Relaxed structures: Sc2Cu6Ge

Hydrostatic pressure was applied to Sc2Cu6Ge. The atoms and the lattice relaxed at each pressure.

Sc2Cu6Ge (C2/m), at 3 GPa, relaxed in r2SCAN (VASP):
{"group": "C2/m", "cell": {"a": 8.478, "b": 5.206, "c": 5.791, "beta": 99.16}, "sites": [["Cu", "4i", 0.144, 0, 0.6916], ["Cu", "8j", 0.1133, 0.2685, 0.3578], ["Ge", "2a", 0, 0, 0], ["Sc", "4i", 0.1591, 0.5, 0.8559]]}

Sc2Cu6Ge (C2/m), at 3 GPa, relaxed in PBEsol (GPAW):
{"group": "C2/m", "cell": {"a": 8.45, "b": 5.165, "c": 5.783, "beta": 99.1}, "sites": [["Cu", "4i", 0.1466, 0, 0.6946], ["Cu", "8j", 0.1121, 0.2666, 0.3573], ["Ge", "2a", 0, 0, 0], ["Sc", "4i", 0.1589, 0.5, 0.8581]]}

Sc2Cu6Ge (C2/m), at 6 GPa, relaxed in r2SCAN (VASP):
{"group": "C2/m", "cell": {"a": 8.426, "b": 5.163, "c": 5.752, "beta": 99.14}, "sites": [["Cu", "4i", 0.1443, 0, 0.6918], ["Cu", "8j", 0.1131, 0.2682, 0.3572], ["Ge", "2a", 0, 0, 0], ["Sc", "4i", 0.1588, 0.5, 0.8573]]}

Sc2Cu6Ge (C2/m), at 6 GPa, relaxed in PBEsol (GPAW):
{"group": "C2/m", "cell": {"a": 8.397, "b": 5.123, "c": 5.747, "beta": 99.06}, "sites": [["Cu", "4i", 0.1472, 0, 0.6951], ["Cu", "8j", 0.1118, 0.2662, 0.3571], ["Ge", "2a", 0, 0, 0], ["Sc", "4i", 0.1587, 0.5, 0.8593]]}

Sc2Cu6Ge (C2/m), at 9 GPa, relaxed in r2SCAN (VASP):
{"group": "C2/m", "cell": {"a": 8.377, "b": 5.124, "c": 5.718, "beta": 99.09}, "sites": [["Cu", "4i", 0.145, 0, 0.6922], ["Cu", "8j", 0.1128, 0.2677, 0.3569], ["Ge", "2a", 0, 0, 0], ["Sc", "4i", 0.1586, 0.5, 0.8583]]}

Sc2Cu6Ge (C2/m), at 9 GPa, relaxed in PBEsol (GPAW):
{"group": "C2/m", "cell": {"a": 8.349, "b": 5.084, "c": 5.715, "beta": 99.03}, "sites": [["Cu", "4i", 0.1479, 0, 0.6957], ["Cu", "8j", 0.1115, 0.2658, 0.3571], ["Ge", "2a", 0, 0, 0], ["Sc", "4i", 0.1585, 0.5, 0.8602]]}
